Computed properties of VWN2 (Pmn21)

VWN2 was built from TaWN2 (Pmn21; itself made from WN by substitution) by replacing Ta by V.

How was it computed?
We optimised the atoms and lattice with plane-wave r2SCAN in VASP, keeping the symmetry. For comparison we relaxed it with the machine-learned potential PET-MAD-S 1.6.

Computing times, on virtual CPUs of a shared server
Method | k-points | One run
r2SCAN (VASP) | 12×7×6 | 4.6 min on 2 CPUs
SCAN (VASP) | 12×7×6 | 4.6 min on 2 CPUs
PET-MAD-S 1.6 | n/a | under 1 s on 1 CPU
One run is the wall time to compute the 8-atom cell from scratch, at fixed geometry with those k-points, plus any analysis of its bands, orbitals and charges, which differs between methods.

A machine-learned potential finds that this structure, once disturbed, distorts and gains at least 16 meV per atom. The density of states is a broadened average over interpolated bands, and can be 20% or more from the value at the Fermi level itself.

Where are the atoms?
The crystal is orthorhombic (Pmn21). Its primitive cell in fractional coordinates:
a, b, c = 3.053, 5.318, 5.587 Å; α, β, γ = 90°, 90°, 90°
N 0.5 0.6079 0.0267
N 0 0.3921 0.5267
N 0 0.1133 0.9443
N 0.5 0.8867 0.4443
V 0 0.0266 0.6006
V 0.5 0.9734 0.1006
W 0.5 0.5958 0.6784
W 0 0.4042 0.1784

What is known of its stability?
At 0 K, PET-MAD-S 1.6 finds it unstable against strain.

What does the calculation predict?
Method | Formation energy (eV/atom) | Volume per atom (Å³) | Density of states at E_F (states/eV per atom)
r2SCAN | −0.513 | 11.34 | 0.67
PET-MAD-S 1.6 | −0.536 | 11.22 | n/a

It has no band gap in r2SCAN, and the states at the Fermi level are mainly V d and W d.